Tetragonal Cs2ScCl5 from first principles

The starting structure is a calculated one, made by putting other elements into a structure from the Materials Project or the Crystallography Open Database and relaxing it with the learned potential PET-OMat.

Method
HSE06: hybrid DFT (VASP), gave the structure
r2SCAN: meta-GGA DFT (VASP), relaxed for itself
PET-OMAD-S: machine-learned potential, relaxed for itself
rSCAN: meta-GGA DFT (GPAW), at the HSE06 geometry

Computing times, on virtual CPUs of a shared AMD EPYC server
Method | k-points | One run
HSE06 (VASP) | 2×2×3 | not given
r2SCAN (VASP) | 4×4×5 | not given
rSCAN (GPAW) | 4×4×5 | 4.4 min on 2 CPUs
MS0 (VASP) | 4×4×5 | not given
HSE12s (VASP) | 2×2×3 | not given
PET-OMAD-S | n/a | under 1 s on 1 CPU
One run is the wall time to compute the 8-atom cell from scratch, at fixed geometry with those k-points, plus any analysis of its bands, orbitals and charges, which differs between methods. Semilocal runs correct the energies, forces and stresses of HSE06 (VASP) and HSE12s (VASP) for a coarse k-mesh, and a single run's time leaves them out.

The HSE06 k-mesh is coarse, which can put its gap about 0.05 eV off.

Structure
data_Cs2ScCl5
_symmetry_space_group_name_H-M 'P4/mmm'
_symmetry_Int_Tables_number 123
_cell_length_a 7.621
_cell_length_b 7.621
_cell_length_c 5.055
_cell_angle_alpha 90
_cell_angle_beta 90
_cell_angle_gamma 90
loop_
_atom_site_label
_atom_site_fract_x
_atom_site_fract_y
_atom_site_fract_z
Cl1 0 0 0.5
Cl2 0.229 0.229 0
Sc1 0 0 0
Cs1 0 0.5 0.5

Sc has 6 Cl at 2.47 to 2.53 Å.

Properties
Property | HSE06 | r2SCAN | PET-OMAD-S | rSCAN
Band gap (eV) | 5.15 | 3.96 | n/a | 3.97
Formation energy (eV/atom) | −2.274 | −2.423 | −2.177 | n/a
Volume per atom (Å³) | 36.70 | 35.47 | 34.07 | n/a
Bulk modulus (GPa) | 11 | 13 | 12 | n/a
Shear modulus (GPa) | 6 | 8 | 7 | n/a
Debye temperature from elasticity (K) | 149 | 167 | 157 | n/a

In HSE06 the conduction edge is mainly Sc d. BLYP in the program Quantum ESPRESSO disagrees on the volume per atom, giving 40.52 Å³.

Stability
At 0 K, PBEsol in the program VASP finds no imaginary vibration at the zone centre.